Pr3Mn7C2 (P-3m1)

The starting structure is that of Lu3Ni7B2 (P63/mmc), with Lu replaced by Pr, Ni replaced by Mn, and B replaced by C.

VASP relaxed the atoms and the lattice in PBE, with PBE PAW potentials (C, Mn_pv, Pr_3), a 520 eV cutoff, Gaussian smearing of 0.1 eV and 6×6×2 k-points along the computed cell's own vectors. The spins are collinear and spin–orbit coupling is left out, so no moment has an orbital part. An atom's moment is the part within a sphere round it, so the atoms' moments needn't add up to the cell's. In a test, such moments on V to Ni lay typically 0.2 to 0.4 μB from measured ordered moments. In a test, a search of spin orders like the one below ended with antiparallel spins for three in four known antiferromagnets, and with parallel ones for seven in eight ferromagnets.

Computing times, on virtual CPUs of a shared server
Method | k-points | Work | Runs | Total CPU time
PBE (VASP) | 6×6×2 | 1 cell of 24 atoms, relaxed | 8 | 9.7 h
A total includes any relaxation, mostly from another method's geometry, and further runs for band edges, spin states, other properties or references, whose cells and meshes can differ.

The relaxed crystal lies within 0.1 Å of the higher symmetry P63/mmc. In a test of crystals so near a higher symmetry, about one in twenty had stopped over 1 meV per atom short of its minimum. The 4f electrons of Pr are frozen in the core, as in Pr³⁺, so no computed moment includes theirs. By Hund's rules the free ion has 3.2 μB, from spin and orbit together, and a crystal's field can lower that. The PBE formation energy is against the pure elements, each relaxed by the same method, and has no fitted corrections. In a test on known compounds, such values lay typically 0.05 eV per atom from measured enthalpies, and over 0.18 in one case of ten.

The crystal is trigonal, P-3m1 (No. 164), with a = 5.354 Å, c = 14.544 Å. These and the sites are of the conventional cell, and the computed one has 24 atoms.

Element | Site | Position | Spin moment in PBE, without the 4f electrons of Pr (μB)
C | 2d | 1/3, 2/3, 0.2515 | −0.12
C | 2c | 0, 0, 0.2483 | −0.13
Mn | 1b | 0, 0, 1/2 | 2.86
Mn | 1a | 0, 0, 0 | −3.23
Mn | 6i | 0.1628, 0.3255, 0.3415 | 2.04
Mn | 6i | 0.1657, 0.3315, 0.1555 | 2.18
Pr | 2d | 2/3, 1/3, 0.0340 | −0.13
Pr | 2d | 2/3, 1/3, 0.4673 | −0.26
Pr | 2d | 2/3, 1/3, 0.2497 | −0.08

Net spin moment of the 24-atom cell, without the 4f electrons of Pr: PBE gives 23.72 μB
Formation energy: PBE gives 0.094 eV/atom
Volume: PBE gives 15.04 Å³ per atom

In PBE the state given has antiparallel spins that don't cancel, and no gap or one of under 0.1 eV. Its spins started with sizes of 4 μB on Mn. The crystal was first relaxed from a start with parallel spins, and two other patterns of signs were then tried at that geometry. The lower lay 22 meV per atom of Mn below the first state, so it was relaxed in its turn and is the one given. The first had parallel spins, with a net moment of 29.71 μB for this cell. An order that wasn't tried may lie lower. The relaxation kept the symmetry of the atoms and their starting spins. Any distortions of under 0.02 Å were then averaged out. The crystal started in the space group P63/mmc and ended in P-3m1. That change may belong to this one state at 0 K, and need not be seen in a sample.

As the formation energy is positive, the crystal is unstable against its elements in this method.